Orthorhombic MgHg2ZnTe4 from first principles

MgHg2ZnTe4 was built from CdHg2ZnTe4 (Pmm2; itself made from MgCdTe2 by substitution) by replacing Cd by Mg.

Quantum ESPRESSO relaxed the cell in PBEsol, with GBRV 1.5 ultrasoft PBEsol pseudopotentials, cutoffs of 45 Ry for the orbitals and 360 Ry for the density, and Gaussian smearing of 0.02 eV. A copy was also relaxed with the machine-learned potential SevenNet-0.

Computing times, on virtual CPUs of a shared server
Method | k-points | One run
PBEsol (Quantum ESPRESSO) | 6×3×4 | 3 min on 4 CPUs
SevenNet-0 | n/a | under 1 s on 1 CPU
One run is the wall time to compute the 8-atom cell from scratch, at fixed geometry with those k-points, plus any analysis of its bands, orbitals and charges, which differs between methods.

Spin-orbit coupling is left out of the properties listed below, though the crystal holds Hg and Te.

The crystal is orthorhombic (Pmm2). Its primitive cell in POSCAR format:
MgHg2ZnTe4
1.0
4.5191 0 0
0 9.082 0
0 0 6.3517
Zn Mg Te Hg
1 1 4 2
Direct
0 0.5 0.0029
0 0 0.9984
0.5 0 0.747
0 0.26 0.2356
0.5 0.5 0.7789
0 0.74 0.2356
0.5 0.259 0.5008
0.5 0.741 0.5008

Mg has 4 Te at 2.77 to 2.80 Å; Zn has 4 Te at 2.63 to 2.67 Å; Hg has 4 Te at 2.81 to 2.82 Å.

Method | Band gap (eV) | Formation energy (eV/atom) | Volume per atom (Å³) | Bulk modulus (GPa)
PBEsol | 0.30 | −0.349 | 32.59 | n/a
SevenNet-0 | n/a | −0.426 | 34.35 | 37

In PBEsol the gap is direct; the valence edge is mainly Te p; the conduction edge is mainly Hg s and Te s. In GPAW, PBEsol gives a band gap of 0.38 eV.

At 0 K, SevenNet-0 finds no imaginary vibration in a supercell of 32 atoms.